Trigonal AgCuAl from first principles

AgCuAl was modelled from AgCuIn (R3m; itself made from Ag by substitution) by replacing In by Al.

VASP relaxed the cell in PBE, with PBE PAW potentials (Al, Cu, Ag), a 500 eV cutoff, Gaussian smearing of 0.1 eV. A copy was also relaxed with the machine-learned potential PET-OMAD-S.

Computing times, on virtual CPUs of a shared server
Method | k-points | One run
PBE (VASP) | 15×15×15 | 2.1 min on 1 CPU
PET-OMAD-S | n/a | under 1 s on 1 CPU
One run is the wall time to compute the 3-atom cell from scratch, at fixed geometry with those k-points, plus any analysis of its bands, orbitals and charges, which differs between methods.

The density of states is a broadened average over interpolated bands, and can be 20% or more from the value at the Fermi level itself. In a related crystal, the density of states at E_F still moved on a denser k-mesh. The Fermi velocity is from interpolated bands, which at times puts it 10 to 20% too low.

The crystal is trigonal (R3m). Its primitive cell in extended XYZ format, in Å:
3
Lattice="-2.8659 0 0 1.4329 -2.4819 0 1.4329 0.8273 6.4142" pbc="T T T"
Cu 0 -1.655 2.232
Ag 0 0 0.009
Al 0 0 4.174

Property | Method and value
Formation energy (eV/atom) | PBE gives −0.042, PET-OMAD-S gives −0.048
Volume per atom (Å³) | PBE gives 15.21, PET-OMAD-S gives 14.49
Bulk modulus (GPa) | PET-OMAD-S gives 114
Density of states at E_F (states/eV per atom) | PBE gives 0.28
Mean Fermi velocity (10⁵ m/s) | PBE gives 9.6

It has no band gap in PBE.

At 0 K, PET-OMAD-S finds no imaginary vibration in a supercell of 12 atoms.